Relaxed structures: Zr2TiO6

In Zr2TiO6, every Ti atom was replaced by Ge, Nb or Hf. Each began in the structure of Zr2TiO6, and the atoms and the lattice relaxed within its symmetry.

Zr2TiO6 (Immm), unstable to distortion according to a learned potential, relaxed in PBEsol (VASP):
{"group": "Immm", "cell": {"a": 3.542, "b": 4.98, "c": 10.497}, "sites": [["O", "4g", 0, 0.2615, 0], ["O", "8l", 0, 0.2454, 0.3384], ["Ti", "2c", 0, 0, 0.5], ["Zr", "4i", 0, 0, 0.1644]]}

Zr2HfO6 (Immm), unstable to distortion according to a learned potential, relaxed in PBEsol (VASP):
{"group": "Immm", "cell": {"a": 3.572, "b": 5.052, "c": 10.715}, "sites": [["Hf", "2c", 0, 0, 0.5], ["O", "4g", 0, 0.2525, 0], ["O", "8l", 0, 0.2488, 0.3344], ["Zr", "4i", 0, 0, 0.1663]]}
